Relaxed structures: SnS

Films of SnS with (010) faces were cut to different thicknesses. Each has the bulk's composition, and bare surfaces. The in-plane lattice was held at the bulk's, and all atoms relaxed.

SnS (Pnma), relaxed in PBEsol (GPAW):
{"group": "Pnma", "cell": {"a": 11.106, "b": 3.979, "c": 4.229}, "sites": [["S", "4c", 0.1474, 0.25, 0.5215], ["Sn", "4c", 0.1185, 0.75, 0.1072]]}

SnS (Pnma), relaxed in PBE (SIESTA):
{"group": "Pnma", "cell": {"a": 11.598, "b": 4.095, "c": 4.374}, "sites": [["S", "4c", 0.1485, 0.25, 0.5328], ["Sn", "4c", 0.1224, 0.75, 0.1241]]}

The (010) surface of SnS (Pnma), 4.0 Å film, relaxed in PBE (SIESTA):
8
Lattice="4.3768 0 0 0 11.5823 0 0 0 14.9948" pbc="T T F"
S 0 4.053 6.497
S 2.188 9.844 6.497
Sn 0 1.472 6.883
Sn 2.188 7.264 6.883
Sn 2.188 4.319 8.112
Sn 0 10.11 8.112
S 2.188 1.738 8.498
S 0 7.529 8.498

The (010) surface of SnS (Pnma), 6.0 Å film, relaxed in PBEsol (GPAW):
12
Lattice="4.2254 0 0 0 11.1094 0 0 0 16.9897" pbc="T T F"
Sn 0.001 1.452 6.651
S 0.001 3.874 6.652
Sn 2.112 7.007 6.651
S 2.111 9.428 6.652
S 2.113 1.531 8.495
Sn 2.111 4.167 8.495
S 0 7.086 8.495
Sn 0.002 9.722 8.495
Sn 0.001 1.452 10.339
S 0.001 3.874 10.338
Sn 2.112 7.007 10.339
S 2.111 9.428 10.338

The (010) surface of SnS (Pnma), 6.0 Å film, relaxed in PBE (SIESTA):
12
Lattice="4.3768 0 0 0 11.5823 0 0 0 16.9897" pbc="T T F"
Sn 4.367 1.567 6.586
S 4.371 4.021 6.588
Sn 2.198 7.358 6.586
S 2.194 9.812 6.588
S 2.178 1.574 8.495
Sn 2.145 4.296 8.495
S 0.01 7.365 8.495
Sn 0.044 10.088 8.495
Sn 4.367 1.567 10.404
S 4.371 4.021 10.402
Sn 2.198 7.358 10.404
S 2.194 9.812 10.402

The (010) surface of SnS (Pnma), 8.0 Å film, relaxed in PBE (SIESTA):
16
Lattice="4.3768 0 0 0 11.5823 0 0 0 18.9846" pbc="T T F"
S 0 4.112 6.44
S 2.188 9.903 6.44
Sn 0 1.562 6.702
Sn 2.188 7.353 6.702
Sn 2.189 4.378 8.135
Sn 0 10.17 8.135
S 2.189 1.734 8.4
S 0 7.525 8.4
S 0 4.057 10.584
S 2.188 9.848 10.584
Sn 0 1.413 10.85
Sn 2.188 7.204 10.85
Sn 2.189 4.229 12.282
Sn 0 10.02 12.282
S 2.189 1.679 12.544
S 0 7.47 12.544
